Computed properties of NiPdAu2Sn8 (I4/mmm)

This crystal was derived from PdAuSn4 (P4/mmm) by replacing 50% of the Pd by Ni in an ordered pattern.

Method
The geometry is from r2SCAN (our DFT code, 500 eV cutoff) under symmetry constraints. Values from the hybrid HSE06 (our DFT code), PBEsol (our DFT code) and the machine-learned potential SevenNet-l3i5 follow a separate relaxation.

Computing times, on virtual CPUs of a shared AMD EPYC server
Method | k-points | One run
r2SCAN (our DFT code) | 5×5×5 | 60 s on 1 CPU
PBEsol (our DFT code) | 5×5×5 | 41 s on 1 CPU
TPSS (VASP) | 5×5×5 | not given
MS-B86bl (VASP) | 5×5×5 | not given
HSE06 (our DFT code) | 5×5×5 | 56 s on 8 CPUs
SevenNet-l3i5 | n/a | under 1 s on 1 CPU
PBEsol+DMFT (w2dynamics) | 6×6×6 | not given
One run is the wall time to compute the 12-atom cell from scratch, at fixed geometry with those k-points, plus any analysis of its bands, orbitals and charges, which differs between methods. DMFT's k-points and times are for primitive cells, which can have fewer atoms, and one run covers its bands and all the iterations of its loop.

The properties listed below are for a state with no moment on Ni. HSE06 tends to make a metal's bands too wide and its moments too large, so a GGA is often nearer to measurement. The density of states is a broadened average over interpolated bands, and can be 20% or more from the value at the Fermi level itself.

Structure
The crystal is tetragonal (I4/mmm). Its primitive cell in POSCAR format:
NiPdAu2Sn8
1.0
-4.5955 4.5955 0
-4.5955 -4.5955 0
4.5955 0 6.6248
Ni Pd Sn Au
1 1 8 2
Direct
0 0 0
0.5 0.5 0
0.3621 0.8747 0.2368
0.8747 0.3621 0.2368
0.6379 0.1253 0.7632
0.1253 0.6379 0.7632
0.8747 0.8747 0.2368
0.3621 0.3621 0.2368
0.1253 0.1253 0.7632
0.6379 0.6379 0.7632
0.25 0.75 0.5
0.75 0.25 0.5

Properties
Property | r2SCAN | HSE06 | PBEsol | SevenNet-l3i5
Formation energy (eV/atom) | −0.126 | −0.174 | −0.232 | −0.195
Volume per atom (Å³) | 23.32 | 23.26 | 22.94 | 24.28
Bulk modulus (GPa) | n/a | 80 | 84 | n/a
Density of states within 0.4 eV of E_F (states/eV per atom) | 0.41 | 0.36 | 0.45 | n/a
Shear modulus (GPa) | n/a | 7 | 9 | n/a
Debye temperature from elasticity (K) | n/a | 107 | 121 | n/a

It has no band gap in r2SCAN. It has none in HSE06 either. Dynamical mean-field theory (PBEsol+DMFT in w2dynamics; U = 8.5 eV and J = 0.93 eV on Ni d; U = 5.1 eV and J = 0.7 eV on Pd d) describes the paramagnet at 600 K. Such results depend on U and J. The paramagnet is a Fermi liquid. It has a mass enhancement of 1.0 and no large unscreened d moment.

Stability
At 0 K, r2SCAN finds no imaginary vibration at the zone centre, though SevenNet-l3i5 finds almost no stiffness against one strain.